Relaxed structures: ZnCr2Se4

In ZnCr2Se4, every Zn atom was replaced by Mg, Cu or Cd. Each began in the structure of ZnCr2Se4, and the atoms and the lattice relaxed within its symmetry.

ZnCr2Se4 (Fd-3m), spin-polarized, relaxed in PBE (VASP):
{"group": "Fd-3m", "origin": 2, "cell": {"a": 10.593}, "sites": [["Cr", "16d", 0, 0, 0.5], ["Se", "32e", 0.0105, 0.0105, 0.7395], ["Zn", "8a", 0.125, 0.125, 0.125]]}

ZnCr2Se4 (Fd-3m), spin-polarized, relaxed in SCAN (GPAW):
{"group": "Fd-3m", "origin": 2, "cell": {"a": 10.504}, "sites": [["Cr", "16d", 0, 0, 0.5], ["Se", "32e", 0.0093, 0.0093, 0.7407], ["Zn", "8a", 0.125, 0.125, 0.125]]}

ZnCr2Se4 (Fd-3m), spin-polarized, relaxed in LDA (CP2K):
{"group": "Fd-3m", "origin": 2, "cell": {"a": 10.328}, "sites": [["Cr", "16d", 0, 0, 0.5], ["Se", "32e", 0.0101, 0.0101, 0.7399], ["Zn", "8a", 0.125, 0.125, 0.125]]}

MgCr2Se4 (Fd-3m), spin-polarized, relaxed in PBE (VASP):
{"group": "Fd-3m", "origin": 2, "cell": {"a": 10.756}, "sites": [["Cr", "16d", 0, 0, 0.5], ["Mg", "8a", 0.125, 0.125, 0.125], ["Se", "32e", 0.0131, 0.0131, 0.7369]]}

CuCr2Se4 (Fd-3m), spin-polarized, relaxed in PBE (VASP):
{"group": "Fd-3m", "origin": 2, "cell": {"a": 10.407}, "sites": [["Cr", "16d", 0, 0, 0.5], ["Cu", "8a", 0.125, 0.125, 0.125], ["Se", "32e", 0.0078, 0.0078, 0.7422]]}

CdCr2Se4 (Fd-3m), spin-polarized, relaxed in SCAN (GPAW):
{"group": "Fd-3m", "origin": 2, "cell": {"a": 10.775}, "sites": [["Cd", "8a", 0.125, 0.125, 0.125], ["Cr", "16d", 0, 0, 0.5], ["Se", "32e", 0.0145, 0.0145, 0.7355]]}

CdCr2Se4 (Fd-3m), spin-polarized, relaxed in LDA (CP2K):
{"group": "Fd-3m", "origin": 2, "cell": {"a": 10.595}, "sites": [["Cd", "8a", 0.125, 0.125, 0.125], ["Cr", "16d", 0, 0, 0.5], ["Se", "32e", 0.0154, 0.0154, 0.7346]]}

CdCr2Se4 (Fd-3m), held on the lattice of ZnCr2Se4, spin-polarized, relaxed in PBE (VASP):
{"group": "Fd-3m", "origin": 2, "cell": {"a": 10.592}, "sites": [["Cd", "8a", 0.125, 0.125, 0.125], ["Cr", "16d", 0, 0, 0.5], ["Se", "32e", 0.0148, 0.0148, 0.7352]]}
